Nb2Se5 (C2/c)

Nb2Se5 was modelled from Nb2O5 (C2/c) by replacing O by Se.

Structure relaxed by r2SCAN in our DFT code. Relaxed separately: PBEsol (our DFT code), the machine-learned potential MACE-MPA-0 and vdW-DF3-opt1 (Quantum ESPRESSO).

Computing times, on virtual CPUs of a shared AMD EPYC server
Method | k-points | One run
r2SCAN (our DFT code) | 5×5×4 | 72 s on 2 CPUs
PBEsol (our DFT code) | 5×5×4 | 1.7 min on 1 CPU
vdW-DF3-opt1 (Quantum ESPRESSO) | 5×5×4 | not given
SCAN (VASP) | 5×5×4 | not given
MACE-MPA-0 | n/a | under 1 s on 1 CPU
One run is the wall time to compute the 14-atom cell from scratch, at fixed geometry with those k-points, plus any analysis of its bands, orbitals and charges, which differs between methods.

vdW-DF3-opt1 is a nonlocal van der Waals functional of the third generation, whose exchange and kernel were fitted together to molecular dimers.

The crystal is monoclinic (C2/c). Its primitive cell in extended XYZ format, in Å:
14
Lattice="7.868 -3.3036 0.0232 7.868 3.3036 0.0232 -1.7659 0 6.7697" pbc="T T T"
Se 6.544 -2.722 5.101
Se 7.426 2.722 1.716
Se 8.614 -0.557 3.217
Se 5.356 0.557 3.6
Se 6.239 -0.557 0.215
Se 7.731 0.557 6.601
Se 2.875 0.627 1.081
Se 11.095 -0.627 5.736
Se 11.978 0.627 2.351
Se 1.992 -0.627 4.465
Nb 8.642 -1.457 5.739
Nb 5.328 1.457 1.078
Nb 4.445 -1.457 4.462
Nb 9.525 1.457 2.354

Nb has 6 Se at 2.37 to 3.03 Å.

At 0 K, r2SCAN finds no imaginary vibration at the zone centre.

Property | Method and value
Formation energy (eV/atom) | r2SCAN gives −0.666, PBEsol gives −0.526, MACE-MPA-0 gives −0.534
Volume per atom (Å³) | r2SCAN gives 25.16, PBEsol gives 22.92, MACE-MPA-0 gives 25.73, vdW-DF3-opt1 gives 23.15
Bulk modulus (GPa) | PBEsol gives 47, MACE-MPA-0 gives 18
Shear modulus (GPa) | PBEsol gives 27, MACE-MPA-0 gives 18
Debye temperature from elasticity (K) | PBEsol gives 247, MACE-MPA-0 gives 200
Highest TO phonon at Γ (cm⁻¹) | r2SCAN gives 296, PBEsol gives 270, MACE-MPA-0 gives 248

It has no band gap in r2SCAN.